Relaxed structures: GeSi2N4

Films of GeSi2N4 with (010) faces were cut to different thicknesses. Each has the bulk's composition, and bare surfaces. Indices refer to the conventional cell of the ordered crystal (P21/m). On the hexagonal axes of the simpler crystal in which Si and Ge aren't told apart, (010) is of the type {0001}. The in-plane lattice was held at the bulk's, and all atoms relaxed.

GeSi2N4 (P21/m), relaxed in LDA (GPAW):
{"group": "P2_1/m", "cell": {"a": 7.711, "b": 2.955, "c": 7.749, "beta": 119.63}, "sites": [["Ge", "2e", 0.2331, 0.25, 0.8284], ["N", "2e", 0.0401, 0.75, 0.3375], ["N", "2e", 0.3056, 0.75, 0.9845], ["N", "2e", 0.3323, 0.25, 0.3036], ["N", "2e", 0.3371, 0.25, 0.661], ["Si", "2e", 0.1778, 0.25, 0.4077], ["Si", "2e", 0.4073, 0.75, 0.2394]]}

The (010) surface of GeSi2N4 (P21/m), 4.4 Å film, relaxed in LDA (GPAW):
21
Lattice="7.7486 0.0028 0 -3.8149 6.7008 0 0 0 15.9502" pbc="T T F"
N 0.105 4.422 6.158
N 6.337 1.896 6.405
N 2.416 0.456 6.455
N 3.049 4.508 6.502
Si -0.06 2.745 6.645
Ge -1.441 5.436 6.573
Si 1.598 5.182 6.673
Si 2.393 1.3 7.975
Ge 5.494 1.44 7.975
N 3.837 2.262 7.975
N 1.018 2.455 7.975
Si 3.796 4.007 7.975
N -2.242 4.521 7.975
N 1.247 6.268 7.975
Si -0.06 2.745 9.305
Si 1.598 5.182 9.277
N 3.049 4.508 9.448
Ge -1.441 5.436 9.377
N 2.416 0.456 9.495
N 6.337 1.896 9.545
N 0.105 4.422 9.792

The (010) surface of GeSi2N4 (P21/m), 5.9 Å film, relaxed in LDA (GPAW):
28
Lattice="7.7486 0.0028 0 -3.8149 6.7008 0 0 0 17.4253" pbc="T T F"
N 0.108 4.433 6.245
N 2.563 0.369 6.432
N 6.345 2.064 6.352
N 2.923 4.448 6.471
Si -0.005 2.779 6.745
Ge -1.442 5.373 6.661
Si 1.548 5.225 6.776
Ge 5.495 1.491 7.815
Si 2.433 1.256 7.865
Si 3.737 3.998 7.862
N 1.008 2.267 8.007
N 3.834 2.272 7.985
N -2.414 4.662 8.006
N 1.43 6.363 8.023
N 2.504 0.341 9.402
N 6.348 2.042 9.419
N 0.1 4.432 9.44
N 2.925 4.437 9.418
Si 0.197 2.706 9.563
Ge -1.561 5.213 9.61
Si 1.5 5.448 9.56
Si 2.386 1.478 10.649
Si 3.939 3.925 10.681
Ge 5.376 1.331 10.764
N 1.011 2.255 10.954
N 1.371 6.335 10.994
N -2.411 4.64 11.073
N 3.826 2.271 11.18

The (010) surface of GeSi2N4 (P21/m), 7.4 Å film, relaxed in LDA (GPAW):
35
Lattice="7.7486 0.0028 0 -3.8149 6.7008 0 0 0 18.9004" pbc="T T F"
N 0.107 4.431 6.205
N 6.367 2.033 6.366
N 2.551 0.351 6.468
N 2.918 4.471 6.506
Ge -1.472 5.348 6.586
Si 0.016 2.769 6.697
Si 1.535 5.252 6.737
Si 2.449 1.236 7.923
Ge 5.508 1.528 7.867
Si 3.705 3.984 7.917
N -2.399 4.57 7.945
N 1.053 2.304 7.972
N 3.831 2.263 7.951
N 1.366 6.39 7.986
N 2.359 0.351 9.45
N 6.42 1.924 9.45
Si 0.208 2.69 9.45
N 0.108 4.43 9.45
N 2.979 4.524 9.45
Ge -1.574 5.22 9.45
Si 1.519 5.464 9.45
N 1.053 2.304 10.929
N 3.831 2.263 10.949
N 1.366 6.39 10.914
Si 2.449 1.236 10.977
Ge 5.508 1.528 11.034
Si 3.705 3.984 10.984
N -2.399 4.57 10.956
Si 0.016 2.769 12.203
Si 1.535 5.252 12.163
Ge -1.472 5.348 12.315
N 2.551 0.351 12.432
N 2.918 4.471 12.394
N 6.367 2.033 12.534
N 0.107 4.431 12.696
